Relaxed structures: RuCoNi

Biaxial strain was applied to RuCoNi in the (100) plane. Positive strain is tensile. Indices refer to the conventional cell of the ordered crystal (P21/m). On the hexagonal axes of the simpler crystal in which Co and Ru aren't told apart, (100) is of the type {10-10}. The atoms and the rest of the lattice relaxed, so that the only stress is the imposed one.

RuCoNi (P21/m), +0.5% biaxial strain in the (100) plane, spin-polarized, relaxed in PBEsol:
{"group": "P2_1/m", "cell": {"a": 4.331, "b": 2.568, "c": 6.203, "beta": 90.43}, "sites": [["Co", "2e", 0.4213, 0.75, 0.338], ["Ni", "2e", 0.2543, 0.25, 0.0069], ["Ru", "2e", 0.0865, 0.75, 0.6685]]}

RuCoNi (P21/m), +1% biaxial strain in the (100) plane, spin-polarized, relaxed in PBEsol:
{"group": "P2_1/m", "cell": {"a": 4.317, "b": 2.581, "c": 6.234, "beta": 90.62}, "sites": [["Co", "2e", 0.4215, 0.75, 0.338], ["Ni", "2e", 0.2541, 0.25, 0.0069], ["Ru", "2e", 0.0859, 0.75, 0.6681]]}

RuCoNi (P21/m), +1.5% biaxial strain in the (100) plane, spin-polarized, relaxed in PBEsol:
{"group": "P2_1/m", "cell": {"a": 4.303, "b": 2.594, "c": 6.265, "beta": 90.81}, "sites": [["Co", "2e", 0.4217, 0.75, 0.3381], ["Ni", "2e", 0.2538, 0.25, 0.0068], ["Ru", "2e", 0.0853, 0.75, 0.6678]]}

RuCoNi (P21/m), +1.5% biaxial strain in the (100) plane, other dimensions held, spin-polarized, relaxed in PBEsol:
{"group": "P2_1/m", "cell": {"a": 4.346, "b": 2.594, "c": 6.265, "beta": 90.24}, "sites": [["Co", "2e", 0.4229, 0.75, 0.3376], ["Ni", "2e", 0.2539, 0.25, 0.0062], ["Ru", "2e", 0.0843, 0.75, 0.6673]]}
